Relaxed structures: CrRh3

Films of CrRh3 with (100) faces were cut to different thicknesses. Each has the bulk's composition, and bare surfaces. The in-plane lattice was held at the bulk's, and all atoms relaxed.

CrRh3 (I4/mmm), spin-polarized, relaxed in PBEsol:
{"group": "I4/mmm", "cell": {"a": 3.741, "c": 7.465}, "sites": [["Cr", "2a", 0, 0, 0], ["Rh", "2b", 0, 0, 0.5], ["Rh", "4d", 0, 0.5, 0.25]]}

The (100) surface of CrRh3 (I4/mmm), 3.7 Å film, spin-polarized, relaxed in PBEsol:
8
Lattice="3.7408 0 0 0 7.4649 0 0 0 14.8704" pbc="T T F"
Rh 1.87 0 6.336
Rh 0 2.088 6.542
Rh 0 5.377 6.542
Cr 1.87 3.732 7.073
Cr 0 0 7.798
Rh 1.87 1.644 8.329
Rh 1.87 5.821 8.329
Rh 0 3.732 8.534

The (100) surface of CrRh3 (I4/mmm), 5.6 Å film, spin-polarized, relaxed in PBEsol:
12
Lattice="3.7408 0 0 0 7.4649 0 0 0 16.7407" pbc="T T F"
Rh 1.87 0 6.571
Rh 0 1.831 6.554
Cr 1.87 3.732 6.59
Rh 0 5.634 6.554
Cr 0 0 8.37
Rh 1.87 1.851 8.37
Rh 0 3.732 8.37
Rh 1.87 5.614 8.37
Rh 1.87 0 10.17
Rh 0 1.831 10.187
Cr 1.87 3.732 10.151
Rh 0 5.634 10.187

The (100) surface of CrRh3 (I4/mmm), 7.5 Å film, spin-polarized, relaxed in PBEsol:
16
Lattice="3.7408 0 0 0 7.4649 0 0 0 18.6111" pbc="T T F"
Rh 1.87 0 6.581
Rh 0 1.855 6.558
Cr 1.87 3.732 6.606
Rh 0 5.61 6.558
Cr 0 0 8.265
Rh 0 3.732 8.347
Rh 1.87 1.866 8.373
Rh 1.87 5.599 8.373
Rh 0 1.866 10.238
Rh 0 5.599 10.238
Rh 1.87 0 10.264
Cr 1.87 3.732 10.346
Cr 0 0 12.006
Rh 0 3.732 12.031
Rh 1.87 1.878 12.053
Rh 1.87 5.587 12.053
